Crystal record: MgGeBi2 (P4/mmm)

This crystal was derived from CdSnBi2 (P4/mmm) by replacing Cd by Mg, then replacing Sn by Ge.

We optimised the atoms and lattice with plane-wave r2SCAN in VASP, keeping the symmetry. We then ran the hybrid HSE06 (VASP) on the result. For comparison we relaxed it with PBEsol (Quantum ESPRESSO) and the machine-learned potential PET-OMat-S.

Computing times, on virtual CPUs of a shared Intel Xeon server
Method | k-points | One run
r2SCAN (VASP) | 9×9×6 | not given
r2SCAN (GPAW) | 9×9×6 | 2.8 min on 2 CPUs
PBEsol (Quantum ESPRESSO) | 9×9×6 | not given
rSCAN (VASP) | 9×9×6 | not given
MS-B86bl (VASP) | 9×9×6 | not given
HSE06 (VASP) | 8×8×6 | not given
PET-OMat-S | n/a | under 1 s on 1 CPU
One run is the wall time to compute the 4-atom cell from scratch, at fixed geometry with those k-points, plus any analysis of its bands, orbitals and charges, which differs between methods. HSE06 (VASP) takes its exact exchange from every second k-point along each axis.

A machine-learned potential finds that this structure, once disturbed, distorts and gains at least 52 meV per atom. The Fermi velocity is from interpolated bands, which at times puts it 10 to 20% too low. HSE06 tends to make a metal's bands too wide and its moments too large, so a GGA is often nearer to measurement. The density of states is a broadened average over interpolated bands, and can be 20% or more from the value at the Fermi level itself.

Formation energy (eV/atom): r2SCAN gives 0.208, PBEsol gives 0.062, PET-OMat-S gives 0.129
Volume per atom (Å³): r2SCAN gives 25.90, PBEsol gives 25.26, PET-OMat-S gives 26.72
Bulk modulus (GPa): PET-OMat-S gives 47
Density of states at E_F (states/eV per atom): r2SCAN gives 0.47, HSE06 gives 0.42, PBEsol gives 0.50
Mean Fermi velocity (10⁵ m/s): r2SCAN gives 9.7, HSE06 gives 10.8, PBEsol gives 9.1

It has no band gap in r2SCAN, and the states at the Fermi level are mainly Bi p. It has none in HSE06 either. With 12×12×7 k-points in place of 9×9×6, r2SCAN gives a density of states at E_F of 0.51 states/eV per atom and a mean Fermi velocity of 8.8 × 10⁵ m/s.

At 0 K, PET-OMat-S finds it unstable, with imaginary vibration at the zone centre (down to 31i cm⁻¹). In r2SCAN it is unstable against its elements.

The crystal is tetragonal (P4/mmm). Its primitive cell in extended XYZ format, in Å:
4
Lattice="3.9499 0 0 0 3.9499 0 0 0 6.6393" pbc="T T T"
Mg 0 0 0
Ge 0 0 3.32
Bi 1.975 1.975 1.657
Bi 1.975 1.975 4.982